Hexagonal Y3Fe4Co9B2 from first principles

The starting structure is that of Y3Co13B2 (P6/mmm), with the Co on one of its sites replaced by Fe.

Method
VASP relaxed the atoms and the lattice in PBE, with PBE PAW potentials (B, Fe_pv, Co, Y_sv), a 520 eV cutoff, Gaussian smearing of 0.1 eV and 6×6×3 k-points along the computed cell's own vectors. The spins are collinear and spin–orbit coupling is left out, so no moment has an orbital part. An atom's moment is the part within a sphere round it, so the atoms' moments needn't add up to the cell's. In a test, such moments on V to Ni lay typically 0.2 to 0.4 μB from measured ordered moments.

Computing times, on virtual CPUs of a shared server
Method | k-points | Work | Runs | Total CPU time
PBE (VASP) | 6×6×3 | 1 cell of 18 atoms, relaxed | 4 | 2.9 h
A total includes any relaxation, mostly from another method's geometry, and further runs for band edges, spin states, other properties or references, whose cells and meshes can differ.

The PBE formation energy is against the pure elements, each relaxed by the same method, and has no fitted corrections. In a test on known compounds, such values lay typically 0.05 eV per atom from measured enthalpies, and over 0.18 in one case of ten. It doesn't show whether the crystal is stable against other compounds.

Structure
The crystal is hexagonal, P6/mmm (No. 191), with a = 5.044 Å, c = 10.658 Å. These and the sites are of the conventional cell, and the computed one has 18 atoms.

Element | Site | Position | Spin moment in PBE (μB)
B | 2c | 1/3, 2/3, 0 | −0.04
Fe | 4h | 1/3, 2/3, 0.3181 | 2.57
Co | 6i | 0, 1/2, 0.1349 | 0.77
Co | 3g | 0, 1/2, 1/2 | 1.48
Y | 2e | 0, 0, 0.3236 | −0.27
Y | 1a | 0, 0, 0 | −0.23

Results
Property | Method and value
Net spin moment of the 18-atom cell | PBE gives 17.93 μB
Formation energy | PBE gives −0.264 eV/atom
Volume | PBE gives 13.05 Å³ per atom

In PBE the state given has parallel spins, and no gap or one of under 0.1 eV. Its spins started with sizes of 3 μB on Fe and 2.5 μB on Co. The crystal was first relaxed from a start with parallel spins, and two other patterns of signs were then tried at that geometry. Both ended with much the same moments as the first. An order that wasn't tried may lie lower. The relaxation kept the symmetry of the atoms and their starting spins. Any distortions of under 0.02 Å were then averaged out.